Relaxed structures: In2NP

Films of In2NP with (100) faces were cut to different thicknesses. Each has the bulk's composition, and bare surfaces. Indices refer to the conventional cell of the ordered crystal (Pmn21). The in-plane lattice was held at the bulk's, and all atoms relaxed.

In2NP (Pmn21), relaxed in PBEsol (VASP):
{"group": "Pmn2_1", "cell": {"a": 3.821, "b": 7.787, "c": 5.332}, "sites": [["In", "2a", 0, 0.0971, 0.0381], ["In", "2a", 0, 0.654, 0.9543], ["N", "2a", 0, 0.896, 0.7529], ["P", "2a", 0, 0.3601, 0.7547]]}

The (100) surface of In2NP (Pmn21), 3.8 Å film, relaxed in PBEsol (VASP):
8
Lattice="7.7869 0 0 0 5.3322 0 0 0 14.9097" pbc="T T F"
P 2.97 4.186 5.942
N 6.813 4.242 6.872
In 0.889 5.14 6.969
In 4.95 5.094 7.196
In 2.837 2.428 7.714
In 6.898 2.474 7.941
N 0.974 1.576 8.038
P 4.817 1.52 8.967

The (100) surface of In2NP (Pmn21), 5.7 Å film, relaxed in PBEsol (VASP):
12
Lattice="7.7869 0 0 0 5.3322 0 0 0 16.8194" pbc="T T F"
P 2.806 3.919 6.063
N 6.942 4.157 6.643
In 5.019 4.932 6.682
In 0.87 0.012 6.798
N 0.918 1.502 8.41
P 4.882 1.477 8.41
In 2.7 2.764 8.41
In 7.004 2.875 8.41
In 0.87 0.012 10.022
In 5.019 4.932 10.137
N 6.942 4.157 10.176
P 2.806 3.919 10.757

The (100) surface of In2NP (Pmn21), 7.6 Å film, relaxed in PBEsol (VASP):
16
Lattice="7.7869 0 0 0 5.3322 0 0 0 18.7291" pbc="T T F"
P 2.803 3.924 6.002
N 6.948 4.143 6.717
In 5.006 4.878 6.756
In 0.887 5.301 6.898
In 2.697 2.646 8.243
P 4.914 1.443 8.392
N 0.885 1.461 8.442
In 7.002 2.866 8.415
In 0.785 0.2 10.314
P 2.873 4.109 10.337
N 6.902 4.127 10.287
In 5.09 5.312 10.486
In 6.9 2.635 11.831
N 0.839 1.477 12.012
In 2.781 2.212 11.973
P 4.984 1.258 12.727
